Relaxed structures: MgSe2

In MgSe2, one Se atom in 16 was replaced by Br, Sb or I. All runs used one cell of 24 atoms, in which the atoms and the lattice relaxed.

Br substituting for Se in MgSe2 (Pa-3), 1 in 16, spin-polarized, relaxed in r2SCAN (VASP):
{"group": "R3", "cell": {"a": 9.125, "c": 22.689}, "sites": [["Br", "3a", 0, 0, 0.8118], ["Mg", "3a", 0, 0, 0.0002], ["Mg", "3a", 0, 0, 0.5002], ["Mg", "9b", 0.1651, 0.3369, 0.8352], ["Mg", "9b", 0.1668, 0.8304, 0.3325], ["Se", "3a", 0, 0, 0.1987], ["Se", "3a", 0, 0, 0.3036], ["Se", "3a", 0, 0, 0.6821], ["Se", "9b", 0.0227, 0.7612, 0.0672], ["Se", "9b", 0.0277, 0.7611, 0.5644], ["Se", "9b", 0.0941, 0.4033, 0.6014], ["Se", "9b", 0.0957, 0.4046, 0.1005]]}

Br substituting for Se in MgSe2 (Pa-3), 1 in 16, spin-polarized, relaxed in PBEsol (VASP):
{"group": "R3", "cell": {"a": 9.068, "c": 22.52}, "sites": [["Br", "3a", 0, 0, 0.8113], ["Mg", "3a", 0, 0, 0.0003], ["Mg", "3a", 0, 0, 0.5007], ["Mg", "9b", 0.1643, 0.3368, 0.8349], ["Mg", "9b", 0.1668, 0.8302, 0.3326], ["Se", "3a", 0, 0, 0.1983], ["Se", "3a", 0, 0, 0.3043], ["Se", "3a", 0, 0, 0.6818], ["Se", "9b", 0.021, 0.7602, 0.0671], ["Se", "9b", 0.0264, 0.7601, 0.5643], ["Se", "9b", 0.0935, 0.4042, 0.6015], ["Se", "9b", 0.0958, 0.4059, 0.1006]]}

I substituting for Se in MgSe2 (Pa-3), 1 in 16, spin-polarized, relaxed in r2SCAN (VASP):
{"group": "R3", "cell": {"a": 9.196, "c": 22.74}, "sites": [["I", "3a", 0, 0, 0.8095], ["Mg", "3a", 0, 0, 0], ["Mg", "3a", 0, 0, 0.5003], ["Mg", "9b", 0.168, 0.829, 0.3325], ["Mg", "9b", 0.1695, 0.3478, 0.8359], ["Se", "3a", 0, 0, 0.2007], ["Se", "3a", 0, 0, 0.3053], ["Se", "3a", 0, 0, 0.6796], ["Se", "9b", 0.0229, 0.7622, 0.0668], ["Se", "9b", 0.028, 0.761, 0.5641], ["Se", "9b", 0.0946, 0.402, 0.6016], ["Se", "9b", 0.0967, 0.4032, 0.1007]]}

I substituting for Se in MgSe2 (Pa-3), 1 in 16, spin-polarized, relaxed in PBEsol (VASP):
{"group": "R3", "cell": {"a": 9.139, "c": 22.542}, "sites": [["I", "3a", 0, 0, 0.8091], ["Mg", "3a", 0, 0, 0.5009], ["Mg", "3a", 0, 0, 0.9999], ["Mg", "9b", 0.1677, 0.8291, 0.3326], ["Mg", "9b", 0.1686, 0.3477, 0.8357], ["Se", "3a", 0, 0, 0.2007], ["Se", "3a", 0, 0, 0.3065], ["Se", "3a", 0, 0, 0.6784], ["Se", "9b", 0.0212, 0.7613, 0.0666], ["Se", "9b", 0.0269, 0.7598, 0.5638], ["Se", "9b", 0.0942, 0.403, 0.6017], ["Se", "9b", 0.0968, 0.4044, 0.1009]]}
